Relaxed structures: GeSb2Te4

Sheets with different numbers of (0001) layers were taken from layered GeSb2Te4, stacked as in the bulk. Each sheet stands free in vacuum, and its atoms and in-plane lattice relaxed.

GeSb2Te4 (R3m), relaxed in vdW-DF-cx (VASP):
{"group": "R3m", "cell": {"a": 4.253, "c": 40.71}, "sites": [["Ge", "3a", 0, 0, 0.4296], ["Sb", "3a", 0, 0, 0.0029], ["Sb", "3a", 0, 0, 0.5718], ["Te", "3a", 0, 0, 0.1316], ["Te", "3a", 0, 0, 0.2885], ["Te", "3a", 0, 0, 0.7128], ["Te", "3a", 0, 0, 0.8628]]}

A sheet of GeSb2Te4 (R3m), 1 layer, relaxed in vdW-DF-cx (VASP):
7
Lattice="4.2042 0 0 -2.1021 3.641 0 0 0 23.8489" pbc="T T F"
Te 0 0 6.408
Sb 2.102 1.214 8.148
Te 0 2.427 10.16
Sb 0 0 12.174
Te 2.102 1.214 13.939
Ge 0 2.427 16.033
Te 0 0 17.465

A sheet of GeSb2Te4 (R3m), 1 layer, relaxed in LDA (CP2K):
7
Lattice="4.1807 0 0 -2.0903 3.6206 0 0 0 23.8489" pbc="T T F"
Te 0 0 6.468
Sb 2.09 1.207 8.188
Te 0 2.414 10.181
Sb 0 0 12.179
Te 2.09 1.207 13.926
Ge 0 2.414 15.992
Te 0 0 17.392
